Relaxed structures: LiRhF6

In LiRhF6, every Rh atom was replaced by Nb, Ru or Ir. Each began in the structure of LiRhF6, and the atoms and the lattice relaxed within its symmetry.

LiNbF6 (R-3), relaxed in PBE (VASP):
{"group": "R-3", "cell": {"a": 5.572, "c": 13.74}, "sites": [["F", "18f", 0.0114, 0.5391, 0.7472], ["Li", "3b", 0, 0, 0.5], ["Nb", "3a", 0, 0, 0]]}

LiIrF6 (R-3), spin-polarized, relaxed in PBE (VASP):
{"group": "R-3", "cell": {"a": 5.263, "c": 13.713}, "sites": [["F", "18f", 0.0131, 0.4, 0.7473], ["Ir", "3a", 0, 0, 0], ["Li", "3b", 0, 0, 0.5]]}

LiNbF6 (R-3), held on the lattice of LiRhF6, relaxed in PBE (VASP):
{"group": "R-3", "cell": {"a": 5.195, "c": 13.611}, "sites": [["F", "18f", 0.0093, 0.6134, 0.7478], ["Li", "3b", 0, 0, 0.5], ["Nb", "3a", 0, 0, 0]]}
